K5Mn2FeO6 (I-42d)

The starting structure is that of Rb5Fe3O6 (I-42d), with the Fe on one of its sites replaced by Mn, and Rb replaced by K.

VASP relaxed the atoms and the lattice in PBE+U, with PBE PAW potentials (O, K_sv, Mn_pv, Fe_pv), a 520 eV cutoff, Gaussian smearing of 0.05 eV, U = 3.9 eV on Mn d, U = 5.3 eV on Fe d and 4×4×4 k-points along the computed cell's own vectors. r2SCAN was run once at that geometry, with no U, from the same starting spins. The spins are collinear and spin–orbit coupling is left out, so no moment has an orbital part. An atom's moment is the part within a sphere round it, so the atoms' moments needn't add up to the cell's. In a test, such moments on V to Ni lay typically 0.2 to 0.4 μB from measured ordered moments. In a test, a search of spin orders like the one below ended with antiparallel spins for three in four known antiferromagnets, and with parallel ones for seven in eight ferromagnets.

Computing times, on virtual CPUs of a shared Intel Xeon server
Method | k-points | Work | Runs | Total CPU time
PBE+U (VASP) | 4×4×4 | 1 cell of 28 atoms, relaxed | 6 | 6.9 h
r2SCAN (VASP) | 4×4×4 | 1 cell of 28 atoms, fixed geometry | 1 | 2.3 h
A total includes any relaxation, mostly from another method's geometry, and further runs for band edges, spin states, other properties or references, whose cells and meshes can differ.

The PBE+U formation energy is against the pure elements, each relaxed by the same method but with no U on Mn or Fe. It includes the fitted corrections of Wang et al. (2021) that the Materials Project uses: −0.687 eV for each O, −1.668 eV for each Mn and −2.256 eV for each Fe. In a test on known compounds, such values lay typically 0.05 eV per atom from measured enthalpies, and over 0.18 in one case of ten. It doesn't show whether the crystal is stable against other compounds.

Net spin moment of the 28-atom cell: PBE+U gives 10.00 μB, r2SCAN gives 10.00 μB
Formation energy: PBE+U gives −1.651 eV/atom
Volume: PBE+U gives 19.16 Å³ per atom

In PBE+U the state given has antiparallel spins that don't cancel, and a gap at the computed k-points. Its spins started with sizes of 5 μB on Mn and 5 μB on Fe. The crystal was first relaxed from a start with parallel spins, and two other patterns of signs were then tried at that geometry. The lower lay 108 meV per atom of Fe or Mn below the first state, so it was relaxed in its turn and is the one given. The first had parallel spins, with a net moment of 30.00 μB for this cell. An order that wasn't tried may lie lower. The relaxation kept the symmetry of the atoms and their starting spins. Any distortions of under 0.02 Å were then averaged out.

The crystal is tetragonal (I-42d). Its 28-atom cell in JSON:
{"lattice_angstrom": [[-4.3453, 4.3453, 7.1026], [4.3453, -4.3453, 7.1026], [4.3453, 4.3453, -7.1026]], "species": ["O", "O", "O", "O", "O", "O", "O", "O", "O", "O", "O", "O", "K", "K", "K", "K", "K", "K", "K", "K", "K", "K", "Mn", "Mn", "Mn", "Mn", "Fe", "Fe"], "fractional": [[0.1139, 0.5024, 0.2725], [0.6361, 0.4086, 0.8885], [0.23, 0.8414, 0.7275], [0.52, 0.7476, 0.1115], [0.1586, 0.8861, 0.3885], [0.5914, 0.48, 0.2275], [0.4976, 0.77, 0.6115], [0.2524, 0.3639, 0.7725], [0.875, 0.1355, 0.7605], [0.375, 0.1145, 0.2395], [0.8855, 0.125, 0.2605], [0.8645, 0.625, 0.7395], [0.0, 0.0, 0.0], [0.75, 0.25, 0.5], [0.2416, 0.2416, 0.0], [0.5084, 0.0084, 0.5], [0.7584, 0.7584, 0.0], [0.9916, 0.4916, 0.5], [0.875, 0.8394, 0.4644], [0.375, 0.4106, 0.5356], [0.5894, 0.125, 0.9644], [0.1606, 0.625, 0.0356], [0.875, 0.3595, 0.9845], [0.375, 0.8905, 0.0155], [0.1095, 0.125, 0.4845], [0.6405, 0.625, 0.5155], [0.5, 0.5, 0.0], [0.25, 0.75, 0.5]]}

Spin moments in μB, in the same order of atoms:
PBE+U: −0.10 −0.10 −0.10 −0.10 −0.10 −0.10 −0.10 −0.10 0.04 0.04 0.04 0.04 0.00 0.00 0.00 0.00 0.00 0.00 0.01 0.01 0.01 0.01 4.42 4.42 4.42 4.42 −4.11 −4.11
r2SCAN: −0.10 −0.10 −0.10 −0.10 −0.10 −0.10 −0.10 −0.10 0.08 0.08 0.08 0.08 0.00 0.00 0.00 0.00 0.00 0.00 0.01 0.01 0.01 0.01 4.23 4.23 4.23 4.23 −3.86 −3.86